Relaxed structures: NbCoB2

Films of NbCoB2 with (010) faces were cut to different thicknesses. Each has the bulk's composition, and bare surfaces. The in-plane lattice was held at the bulk's, and all atoms relaxed.

The (010) surface of NbCoB2 (Pnma), 4.7 Å film, relaxed in r2SCAN:
24
Lattice="8.133 0 0 0 5.9111 0 0 0 16.1418" pbc="T T F"
Co 0.916 2.934 6.483
Co 3.151 5.89 6.483
Nb 7.071 0.697 6.59
B 1.448 1.043 6.626
B 4.758 1.339 6.583
Nb 5.129 3.653 6.59
B 2.619 3.999 6.626
B 7.442 4.295 6.583
Co 4.967 0.022 8.071
B 0.629 1.686 8.071
B 5.503 1.953 8.071
Nb 3.02 2.187 8.071
Co 7.233 2.978 8.071
B 3.438 4.642 8.071
B 6.696 4.909 8.071
Nb 1.047 5.143 8.071
B 1.448 1.043 9.516
B 2.619 3.999 9.516
Nb 7.071 0.697 9.552
B 4.758 1.339 9.559
Nb 5.129 3.653 9.552
B 7.442 4.295 9.559
Co 0.916 2.934 9.659
Co 3.151 5.89 9.659

The (010) surface of NbCoB2 (Pnma), 4.7 Å film, relaxed in PBEsol:
24
Lattice="8.0988 0 0 0 5.8926 0 0 0 16.1418" pbc="T T F"
Co 0.909 2.922 6.483
Co 3.14 5.868 6.483
Nb 7.033 0.711 6.595
B 1.433 1.023 6.63
B 4.723 1.345 6.586
Nb 5.115 3.657 6.595
B 2.616 3.969 6.63
B 7.425 4.292 6.586
Co 4.945 0.033 8.071
B 0.614 1.661 8.071
B 5.474 1.959 8.071
Nb 2.995 2.167 8.071
Co 7.203 2.979 8.071
B 3.436 4.607 8.071
B 6.674 4.905 8.071
Nb 1.055 5.113 8.071
Nb 7.033 0.711 9.547
B 1.433 1.023 9.512
Nb 5.115 3.657 9.547
B 2.616 3.969 9.512
B 4.723 1.345 9.556
B 7.425 4.292 9.556
Co 0.909 2.922 9.659
Co 3.14 5.868 9.659

The (010) surface of NbCoB2 (Pnma), 4.7 Å film, relaxed in r2SCAN+rVV10:
24
Lattice="8.1207 0 0 0 5.9015 0 0 0 16.1418" pbc="T T F"
Co 0.913 2.928 6.481
Co 3.147 5.879 6.481
Nb 7.06 0.702 6.589
B 1.445 1.038 6.623
B 4.75 1.338 6.58
Nb 5.121 3.653 6.589
B 2.616 3.988 6.623
B 7.431 4.288 6.58
Co 4.957 0.024 8.071
B 0.628 1.68 8.071
B 5.494 1.953 8.071
Nb 3.015 2.179 8.071
Co 7.224 2.975 8.071
B 3.432 4.631 8.071
B 6.687 4.903 8.071
Nb 1.046 5.13 8.071
B 1.445 1.038 9.519
B 2.616 3.988 9.519
Nb 7.06 0.702 9.553
B 4.75 1.338 9.562
Nb 5.121 3.653 9.553
B 7.431 4.288 9.562
Co 0.913 2.928 9.661
Co 3.147 5.879 9.661

The (010) surface of NbCoB2 (Pnma), 6.3 Å film, relaxed in r2SCAN:
32
Lattice="8.133 0 0 0 5.9111 0 0 0 17.7127" pbc="T T F"
Co 0.949 2.947 6.476
Co 3.117 5.902 6.476
Nb 7.09 0.726 6.584
B 1.406 1.051 6.588
B 4.786 1.367 6.57
Nb 5.109 3.682 6.584
B 2.66 4.007 6.588
B 7.414 4.323 6.57
Co 4.96 0.053 8.032
Nb 3.021 2.179 7.997
Co 7.24 3.009 8.032
Nb 1.045 5.135 7.997
B 0.614 1.647 8.063
B 5.501 1.98 8.099
B 3.453 4.602 8.063
B 6.699 4.936 8.099
B 1.435 0.975 9.614
B 2.632 3.931 9.614
Nb 7.088 0.776 9.716
B 4.68 1.309 9.65
Co 0.894 2.902 9.681
Nb 5.112 3.732 9.716
B 7.519 4.264 9.65
Co 3.173 5.858 9.681
B 0.719 1.589 11.143
B 5.473 1.904 11.124
Nb 3.024 2.229 11.129
B 3.347 4.544 11.143
B 6.727 4.86 11.124
Nb 1.043 5.185 11.129
Co 5.016 0.009 11.236
Co 7.184 2.964 11.236

The (010) surface of NbCoB2 (Pnma), 6.3 Å film, relaxed in PBEsol:
32
Lattice="8.0988 0 0 0 5.8926 0 0 0 17.7127" pbc="T T F"
Co 0.938 2.937 6.481
Co 3.111 5.883 6.481
Nb 7.056 0.734 6.597
B 1.399 1.034 6.597
B 4.751 1.365 6.579
Nb 5.092 3.68 6.597
B 2.65 3.98 6.597
B 7.397 4.311 6.579
Co 4.94 0.055 8.04
Nb 3 2.165 8.007
Co 7.208 3.001 8.04
Nb 1.049 5.111 8.007
B 0.609 1.63 8.063
B 5.473 1.979 8.098
B 3.44 4.576 8.063
B 6.675 4.925 8.098
B 1.424 0.967 9.614
B 2.626 3.914 9.614
Nb 7.05 0.781 9.705
B 4.658 1.316 9.65
Co 0.89 2.891 9.673
Nb 5.099 3.728 9.705
B 7.49 4.263 9.65
Co 3.159 5.838 9.673
B 0.702 1.581 11.133
B 5.449 1.913 11.116
Nb 3.007 2.213 11.116
B 3.348 4.528 11.133
B 6.699 4.859 11.116
Nb 1.042 5.159 11.116
Co 4.988 0.009 11.232
Co 7.16 2.956 11.232

The (010) surface of NbCoB2 (Pnma), 6.3 Å film, relaxed in r2SCAN+rVV10:
32
Lattice="8.1207 0 0 0 5.9015 0 0 0 17.7127" pbc="T T F"
Co 0.944 2.941 6.475
Co 3.117 5.891 6.475
Nb 7.079 0.728 6.582
B 1.405 1.045 6.588
B 4.776 1.363 6.569
Nb 5.102 3.679 6.582
B 2.655 3.996 6.588
B 7.405 4.314 6.569
Co 4.952 0.052 8.035
Nb 3.015 2.172 8.002
Co 7.229 3.003 8.035
Nb 1.045 5.123 8.002
B 0.614 1.643 8.062
B 5.492 1.978 8.098
B 3.447 4.593 8.062
B 6.689 4.929 8.098
B 1.432 0.973 9.615
B 2.628 3.924 9.615
Nb 7.075 0.779 9.711
B 4.674 1.308 9.651
Co 0.891 2.898 9.678
Nb 5.106 3.729 9.711
B 7.507 4.259 9.651
Co 3.169 5.849 9.678
B 0.715 1.588 11.144
B 5.466 1.906 11.125
Nb 3.019 2.223 11.13
B 3.345 4.539 11.144
B 6.715 4.856 11.125
Nb 1.041 5.174 11.13
Co 5.004 0.01 11.238
Co 7.177 2.961 11.238

The (010) surface of NbCoB2 (Pnma), 7.9 Å film, relaxed in r2SCAN:
40
Lattice="8.133 0 0 0 5.9111 0 0 0 19.2836" pbc="T T F"
Co 0.928 2.94 6.453
Co 3.138 5.896 6.453
Nb 7.094 0.724 6.571
B 1.414 1.034 6.611
B 4.778 1.362 6.563
Nb 5.106 3.679 6.571
B 2.653 3.99 6.611
B 7.422 4.317 6.563
Co 4.965 0.033 8.016
Nb 3.005 2.162 8.005
Co 7.234 2.989 8.016
Nb 1.062 5.117 8.005
B 0.624 1.637 8.058
B 5.482 1.969 8.079
B 3.443 4.593 8.058
B 6.717 4.925 8.079
Nb 7.04 0.781 9.642
B 1.427 0.974 9.642
B 4.682 1.331 9.642
Co 0.906 2.891 9.642
Nb 5.159 3.737 9.642
B 2.64 3.93 9.642
B 7.518 4.286 9.642
Co 3.161 5.846 9.642
B 0.624 1.637 11.226
B 5.482 1.969 11.205
B 3.443 4.593 11.226
B 6.717 4.925 11.205
Co 4.965 0.033 11.268
Nb 3.005 2.162 11.278
Co 7.234 2.989 11.268
Nb 1.062 5.117 11.278
Nb 7.094 0.724 12.713
B 1.414 1.034 12.673
B 4.778 1.362 12.72
Nb 5.106 3.679 12.713
B 2.653 3.99 12.673
B 7.422 4.317 12.72
Co 0.928 2.94 12.831
Co 3.138 5.896 12.831

The (010) surface of NbCoB2 (Pnma), 7.9 Å film, relaxed in PBEsol:
40
Lattice="8.0988 0 0 0 5.8926 0 0 0 19.2836" pbc="T T F"
Co 0.923 2.93 6.459
Co 3.127 5.876 6.459
Nb 7.058 0.732 6.589
B 1.406 1.019 6.622
B 4.745 1.362 6.575
Nb 5.09 3.678 6.589
B 2.643 3.965 6.622
B 7.403 4.308 6.575
Co 4.944 0.037 8.027
Nb 2.988 2.149 8.018
Co 7.204 2.983 8.027
Nb 1.062 5.095 8.018
B 0.617 1.621 8.063
B 5.456 1.969 8.084
B 3.432 4.567 8.063
B 6.692 4.915 8.084
Nb 7.008 0.785 9.642
B 1.416 0.966 9.642
B 4.662 1.339 9.642
Co 0.902 2.88 9.642
Nb 5.14 3.731 9.642
B 2.634 3.912 9.642
B 7.486 4.285 9.642
Co 3.147 5.826 9.642
B 0.617 1.621 11.221
B 5.456 1.969 11.199
B 3.432 4.567 11.221
B 6.692 4.915 11.199
Co 4.944 0.037 11.256
Nb 2.988 2.149 11.265
Co 7.204 2.983 11.256
Nb 1.062 5.095 11.265
Nb 7.058 0.732 12.695
B 1.406 1.019 12.662
B 4.745 1.362 12.708
Nb 5.09 3.678 12.695
B 2.643 3.965 12.662
B 7.403 4.308 12.708
Co 0.923 2.93 12.824
Co 3.127 5.876 12.824

The (010) surface of NbCoB2 (Pnma), 7.9 Å film, relaxed in r2SCAN+rVV10:
40
Lattice="8.1207 0 0 0 5.9015 0 0 0 19.2836" pbc="T T F"
Co 0.925 2.935 6.453
Co 3.135 5.886 6.453
Nb 7.083 0.726 6.572
B 1.412 1.03 6.61
B 4.769 1.358 6.563
Nb 5.098 3.677 6.572
B 2.649 3.981 6.61
B 7.412 4.309 6.563
Co 4.956 0.034 8.021
Nb 3.001 2.156 8.009
Co 7.225 2.985 8.021
Nb 1.06 5.107 8.009
B 0.623 1.633 8.059
B 5.474 1.968 8.079
B 3.437 4.584 8.059
B 6.707 4.919 8.079
Nb 7.03 0.783 9.642
B 1.425 0.971 9.642
B 4.675 1.331 9.642
Co 0.904 2.886 9.642
Nb 5.151 3.733 9.642
B 2.635 3.922 9.642
B 7.506 4.281 9.642
Co 3.156 5.837 9.642
B 0.623 1.633 11.225
B 5.474 1.968 11.204
B 3.437 4.584 11.225
B 6.707 4.919 11.204
Co 4.956 0.034 11.263
Nb 3.001 2.156 11.274
Co 7.225 2.985 11.263
Nb 1.06 5.107 11.274
Nb 7.083 0.726 12.712
B 1.412 1.03 12.673
B 4.769 1.358 12.721
Nb 5.098 3.677 12.712
B 2.649 3.981 12.673
B 7.412 4.309 12.721
Co 0.925 2.935 12.83
Co 3.135 5.886 12.83
